Relaxed structures: Sn4SSe5Te2

The amount of Bi in Sn4SSe5Te2 was varied, by putting it in place of one Te atom (site 1 of 2) in cells of 36 and 24 atoms. In each cell the atoms and the lattice relaxed.

Bi substituting for Te (site 1 of 2) in Sn4SSe5Te2 (P3m1), 16.7% Bi, relaxed in PBE+D3(BJ) (VASP):
36
Lattice="5.7871 3.3452 -0.0439 5.7856 -3.3427 -0.0189 0.1351 0.0929 -24.8446" pbc="T T T"
Sn 7.768 0.075 -24.55
Sn 11.623 0.073 -24.551
Sn 3.915 0.073 -24.522
Se 9.694 -1.043 -22.958
Se 7.786 2.307 -22.958
Se 5.855 -1.033 -22.937
Se 7.792 -2.153 -20.209
Se 5.869 1.191 -20.213
Se 9.725 1.187 -20.235
Sn 5.874 -3.264 -18.597
Sn 3.947 0.078 -18.609
Sn 7.804 0.08 -18.623
Se 2.033 -1.033 -16.995
Se 5.879 -1.025 -17.015
Se 9.74 -1.034 -17.037
Se 3.971 -2.165 -14.19
Se 7.822 -2.137 -14.248
Se 5.911 1.222 -14.222
Sn 3.992 0.089 -12.681
Sn 7.817 0.065 -12.655
Sn 5.938 -3.217 -12.614
S 2.103 -0.989 -11.162
S 3.941 2.285 -11.184
S 5.931 -0.982 -11.149
Bi 3.085 0.662 -8.675
Te 5.895 1.594 -8.409
Te 4.098 -2.111 -8.323
Sn 7.592 -0.138 -6.462
Sn 11.35 -0.009 -5.947
Sn 3.724 0.013 -5.749
Se 7.576 1.995 -4.623
Se 5.729 -1.074 -4.423
Se 9.467 -1.057 -4.379
Te 7.614 -2.27 -1.617
Te 5.704 1.095 -1.607
Te 9.546 1.097 -1.62

Bi substituting for Te (site 1 of 2) in Sn4SSe5Te2 (P3m1), 25% Bi, relaxed in PBE+D3(BJ) (VASP) (doubtful):
24
Lattice="3.8521 0 0 -1.9261 3.3361 0 0 0 49.0776" pbc="T T T"
Sn 0 0 0.282
Se 0 2.224 1.878
Se 1.926 1.112 4.611
Sn 0 0 6.209
Se 0 2.224 7.805
Se 1.926 1.112 10.532
Sn 0 0 12.102
S 0 2.224 13.847
Bi 1.926 1.112 15.855
Sn 0 0 18.482
Se 0 2.224 20.093
Te 1.926 1.112 22.926
Sn 0 0 24.842
Se 0 2.224 26.432
Se 1.926 1.112 29.179
Sn 0 0 30.776
Se 0 2.224 32.368
Se 1.926 1.112 35.171
Sn 0 0 36.751
S 0 2.224 38.196
Te 1.926 1.112 41.063
Sn 0 0 42.975
Se 0 2.224 44.593
Te 1.926 1.112 47.426
